Crystal record: MgGeTiSnO6 (R3)

MgGeTiSnO6 was modelled from MgGeSn2O6 (R3; itself made from MgTiO3 by substitution) by replacing 50% of the Sn by Ti in an ordered pattern.

PBE: plane-wave DFT (VASP), gave the structure
HSE06: hybrid DFT (our DFT code), at the PBE geometry
PBEsol+U: plane-wave DFT (our DFT code; an effective U of 3 eV on Ti d (orthogonalised atomic orbitals)), relaxed for itself

Computing times, on virtual CPUs of a shared Intel Xeon (Granite Rapids) server
Method | k-points | One run
PBE (VASP) | 6×6×6 | not given
PBEsol+U (our DFT code) | 6×6×6 | 33 s on 1 CPU
r2SCAN (our DFT code) | 6×6×6 | 70 s on 1 CPU
HSE06 (our DFT code) | 3×3×3 | 57 s on 1 CPU
One run is the wall time to compute the 10-atom cell from scratch, at fixed geometry with those k-points, plus any analysis of its bands, orbitals and charges, which differs between methods.

The HSE06 k-mesh misses a band edge, which was reached by a step of 0.23 eV along the PBE bands.

The crystal is trigonal (R3). Its primitive cell in POSCAR format:
MgGeTiSnO6
1.0
2.6811 1.5479 4.865
-2.6811 1.5479 4.865
0 -3.0959 4.865
O Mg Ge Ti Sn
6 1 1 1 1
Direct
0.5682 0.1652 0.0056
0.0056 0.5682 0.1652
0.1652 0.0056 0.5682
0.4561 0.7483 0.0503
0.7483 0.0503 0.4561
0.0503 0.4561 0.7483
0.3533 0.3533 0.3533
0.6521 0.6521 0.6521
0.8564 0.8564 0.8564
0.1447 0.1447 0.1447

Property | PBE | HSE06 | PBEsol+U
Band gap (eV) | 1.18 | 2.30 | 1.20
Formation energy (eV/atom) | −2.102 | n/a | n/a
Volume per atom (Å³) | 12.11 | n/a | 11.65
Bulk modulus (GPa) | 102 | n/a | n/a
Harmonic-mean electron mass (m_e) | 0.742 | n/a | 0.682
Harmonic-mean hole mass (m_e) | 2.29 | n/a | 1.73

In PBE the gap is direct; the valence edge is mainly O p and Ge s; the conduction edge is mainly Ti d and Sn s.

At 0 K, PBE finds no imaginary vibration at the zone centre. Its PBE energy of mixing from MgGeSn2O6 and MgGeTi2O6 in the R3 structure is +9 meV/atom.